Crystal record: Cu2SnBr6 (R-3)

The starting structure is a calculated one, made by putting other elements into a structure from the Materials Project or the Crystallography Open Database and relaxing it with the learned potential PET-OMat.

How was it computed?
HSE06+D3: hybrid DFT (VASP), gave the structure
r2SCAN+D3(BJ): meta-GGA DFT (our DFT code), relaxed for itself

Computing times, on virtual CPUs of a shared AMD EPYC server
Method | k-points | One run
HSE06+D3 (VASP) | 2×2×2 | not given
r2SCAN+D3(BJ) (our DFT code) | 5×5×5 | 50 s on 1 CPU
TM (VASP) | 5×5×5 | not given
r2SCAN+D3(BJ) (GPAW) | 5×5×5 | not given
HISS (our DFT code) | 3×3×3 | 59 s on 1 CPU
One run is the wall time to compute the 9-atom cell from scratch, at fixed geometry with those k-points, plus any analysis of its bands, orbitals and charges, which differs between methods. Semilocal runs correct the energies, forces and stresses of HSE06+D3 (VASP) for a coarse k-mesh, and a single run's time leaves them out.

The formation energy's elemental references include the Br2 molecule. HSE06+D3 (VASP): In tests on layered crystals, this functional mostly had a layer's own lattice within 1%, but put the layers 2 to 3% too far apart. The HSE06+D3 k-mesh is coarse, which can put its gap about 0.1 eV off.

Where are the atoms?
The crystal is trigonal (R-3). Its primitive cell in JSON:
{"lattice_angstrom": [[3.3755, 1.9489, 6.5014], [-3.3755, 1.9489, 6.5014], [0.0, -3.8977, 6.5014]], "species": ["Cu", "Cu", "Br", "Br", "Br", "Br", "Br", "Br", "Sn"], "fractional": [[0.7345, 0.7345, 0.7345], [0.2655, 0.2655, 0.2655], [0.2427, 0.6107, 0.9086], [0.7573, 0.3893, 0.0914], [0.6107, 0.9086, 0.2427], [0.3893, 0.0914, 0.7573], [0.9086, 0.2427, 0.6107], [0.0914, 0.7573, 0.3893], [0.0, 0.0, 0.0]]}

What does the calculation predict?
Band gap (eV): HSE06+D3 gives 1.61, r2SCAN+D3(BJ) gives 0.45
Formation energy (eV/atom): r2SCAN+D3(BJ) gives −0.743
Volume per atom (Å³): HSE06+D3 gives 28.51, r2SCAN+D3(BJ) gives 27.00

In HSE06+D3 the valence edge is mainly Cu d and Br p; the conduction edge is mainly Br p and Sn s. The hybrid HISS in our DFT code disagrees on the band gap, giving 2.12 eV. The machine-learned potential PET-OMAD-S+D3(BJ) disagrees on the volume per atom, giving 24.59 Å³.

What is known of its stability?
At 0 K, rVV10 in our DFT code finds no imaginary vibration at the zone centre.